Relaxed structures: FePt2Ni8

Films of FePt2Ni8 with (100) faces were cut to different thicknesses. Each has the bulk's composition, and bare surfaces. Indices refer to the conventional cell of the ordered crystal (C2/m). The in-plane lattice was held at the bulk's, and all atoms relaxed.

The (100) surface of FePt2Ni8 (C2/m), 6.2 Å film, spin-polarized, relaxed in PBEsol:
11
Lattice="3.5848 0 0 0 5.672 0 0 0 18.5047" pbc="T T F"
Pt 0 4.605 6.585
Ni 1.792 0.587 7.195
Ni 0 2.273 7.628
Ni 1.792 3.951 8.179
Ni 0 0.097 8.765
Fe 1.792 1.766 9.252
Ni 0 3.436 9.74
Ni 1.792 5.254 10.326
Ni 0 1.26 10.876
Ni 1.792 2.946 11.309
Pt 0 4.6 11.92

The (100) surface of FePt2Ni8 (C2/m), 6.2 Å film, spin-polarized, relaxed in r2SCAN:
11
Lattice="3.5985 0 0 0 5.7074 0 0 0 18.5047" pbc="T T F"
Pt 0 4.635 6.547
Ni 1.799 0.59 7.192
Ni 0 2.29 7.607
Ni 1.799 3.996 8.172
Ni 0 0.09 8.77
Fe 1.799 1.777 9.252
Ni 0 3.465 9.735
Ni 1.799 5.266 10.333
Ni 0 1.264 10.898
Ni 1.799 2.964 11.313
Pt 0 4.627 11.957

The (100) surface of FePt2Ni8 (C2/m), 12.3 Å film, spin-polarized, relaxed in PBEsol:
22
Lattice="3.5848 0 0 0 5.672 0 0 0 24.6777" pbc="T T F"
Pt 0 4.601 6.582
Ni 1.792 0.589 7.199
Ni 0 2.274 7.628
Ni 1.792 3.953 8.185
Ni 0 0.095 8.758
Fe 1.792 1.785 9.244
Ni 0 3.449 9.759
Ni 1.792 5.22 10.311
Ni 0 1.253 10.871
Ni 1.792 2.895 11.429
Pt 0 4.569 12.003
Pt 1.792 0.73 12.675
Ni 0 2.404 13.249
Ni 1.792 4.046 13.807
Ni 0 0.079 14.367
Ni 1.792 1.849 14.918
Fe 0 3.513 15.434
Ni 1.792 5.204 15.92
Ni 0 1.346 16.492
Ni 1.792 3.025 17.049
Ni 0 4.71 17.478
Pt 1.792 0.698 18.095

The (100) surface of FePt2Ni8 (C2/m), 12.3 Å film, spin-polarized, relaxed in r2SCAN:
22
Lattice="3.5985 0 0 0 5.7074 0 0 0 24.6777" pbc="T T F"
Pt 0 4.64 6.517
Ni 1.799 0.605 7.153
Ni 0 2.296 7.566
Ni 1.799 3.996 8.147
Ni 0 0.089 8.718
Fe 1.799 1.799 9.213
Ni 0 3.469 9.728
Ni 1.799 5.252 10.296
Ni 0 1.25 10.856
Ni 1.799 2.901 11.415
Pt 0 4.589 11.989
Pt 1.799 0.743 12.689
Ni 0 2.431 13.263
Ni 1.799 4.082 13.822
Ni 0 0.08 14.382
Ni 1.799 1.863 14.95
Fe 0 3.532 15.465
Ni 1.799 5.242 15.96
Ni 0 1.336 16.531
Ni 1.799 3.036 17.112
Ni 0 4.727 17.524
Pt 1.799 0.692 18.161

The (100) surface of FePt2Ni8 (C2/m), 18.5 Å film, spin-polarized, relaxed in PBEsol:
33
Lattice="3.5848 0 0 0 5.672 0 0 0 30.8507" pbc="T T F"
Pt 0 4.605 6.579
Ni 1.792 0.592 7.197
Ni 0 2.276 7.624
Ni 1.792 3.954 8.18
Ni 0 0.098 8.756
Fe 1.792 1.787 9.243
Ni 0 3.45 9.756
Ni 1.792 5.219 10.307
Ni 0 1.252 10.871
Ni 1.792 2.894 11.428
Pt 0 4.567 12.001
Pt 1.792 0.728 12.672
Ni 0 2.404 13.25
Ni 1.792 4.047 13.808
Ni 0 0.079 14.371
Ni 1.792 1.849 14.913
Fe 0 3.533 15.425
Ni 1.792 5.216 15.938
Ni 0 1.314 16.48
Ni 1.792 3.018 17.043
Ni 0 4.661 17.601
Pt 1.792 0.665 18.178
Pt 0 2.498 18.849
Ni 1.792 4.171 19.423
Ni 0 0.141 19.98
Ni 1.792 1.846 20.544
Ni 0 3.615 21.095
Fe 1.792 5.278 21.608
Ni 0 1.296 22.095
Ni 1.792 3.111 22.671
Ni 0 4.789 23.227
Ni 1.792 0.802 23.654
Pt 0 2.46 24.272

The (100) surface of FePt2Ni8 (C2/m), 18.5 Å film, spin-polarized, relaxed in r2SCAN:
33
Lattice="3.5985 0 0 0 5.7074 0 0 0 30.8507" pbc="T T F"
Pt 0 4.638 6.494
Ni 1.799 0.602 7.132
Ni 0 2.293 7.547
Ni 1.799 3.992 8.122
Ni 0 0.087 8.694
Fe 1.799 1.797 9.191
Ni 0 3.468 9.704
Ni 1.799 5.247 10.267
Ni 0 1.249 10.829
Ni 1.799 2.9 11.391
Pt 0 4.588 11.964
Pt 1.799 0.736 12.658
Ni 0 2.427 13.234
Ni 1.799 4.08 13.792
Ni 0 0.08 14.36
Ni 1.799 1.861 14.905
Fe 0 3.555 15.425
Ni 1.799 5.249 15.946
Ni 0 1.322 16.49
Ni 1.799 3.029 17.059
Ni 0 4.682 17.616
Pt 1.799 0.666 18.193
Pt 0 2.522 18.886
Ni 1.799 4.209 19.46
Ni 0 0.153 20.022
Ni 1.799 1.863 20.584
Ni 0 3.641 21.147
Fe 1.799 5.312 21.66
Ni 0 1.315 22.156
Ni 1.799 3.117 22.729
Ni 0 4.816 23.304
Ni 1.799 0.799 23.719
Pt 0 2.471 24.356
